LuSc2TaO7 (C2221)

LuSc2TaO7 was derived from Y3TaO7 (C2221) by replacing Y by Lu, then replacing 66.7% of the Lu by Sc in an ordered pattern.

PBEsol: plane-wave DFT (VASP), gave the structure
PBE0: hybrid DFT (VASP), at the PBEsol geometry
MACE-MPA-0: machine-learned potential, relaxed for itself
r2SCAN: meta-GGA DFT (VASP), at the PBEsol geometry

Computing times, on virtual CPUs of a shared server
Method | k-points | One run
PBEsol (VASP) | 3×3×3 | 5.8 min on 2 CPUs
r2SCAN (VASP) | 3×3×3 | 7.2 min on 2 CPUs
PBE0 (VASP) | 2×2×2 | 9.1 min on 16 CPUs
MACE-MPA-0 | n/a | 1.3 s on 1 CPU
One run is the wall time to compute the 22-atom cell from scratch, at fixed geometry with those k-points, plus any analysis of its bands, orbitals and charges, which differs between methods.

The relaxed crystal lies within 0.1 Å of the higher symmetry Cmcm. In a test of crystals so near a higher symmetry, about one in twenty had stopped over 1 meV per atom short of its minimum.

Orthorhombic, C2221 (No. 20), with a = 7.071 Å, b = 10.028 Å, c = 7.248 Å
O 4b (0, 0.0794, 3/4), 4b (0, 0.6456, 1/4), 4b (0, 0.3638, 1/4), 8c (0.205, 0.1279, 0.039), 8c (0.205, 0.1282, 0.460)
Sc 8c (0.269, 0.2640, 0.250)
Lu 4a (0.499, 0, 0)
Ta 4a (0.000, 0, 0)

Lu has 8 O at 2.27 to 2.48 Å; Sc has 7 O at 2.02 to 2.37 Å; Ta has 6 O at 1.96 to 1.98 Å.

Property | Method and value
Band gap (eV) | PBEsol gives 3.35, PBE0 gives 5.69, r2SCAN gives 3.86
Formation energy (eV/atom) | PBEsol gives −3.421, MACE-MPA-0 gives −3.515
Volume per atom (Å³) | PBEsol gives 11.68, MACE-MPA-0 gives 12.00
Bulk modulus (GPa) | MACE-MPA-0 gives 156
Harmonic-mean electron mass (m_e) | r2SCAN gives 1.211

In PBEsol the gap is direct; the valence edge is mainly O p; the conduction edge is mainly Ta d.

At 0 K, MACE-MPA-0 finds no imaginary vibration at the zone centre. Its PBEsol energy of mixing from Lu3TaO7 and Sc3TaO7 in the C2221 structure is −27 meV/atom.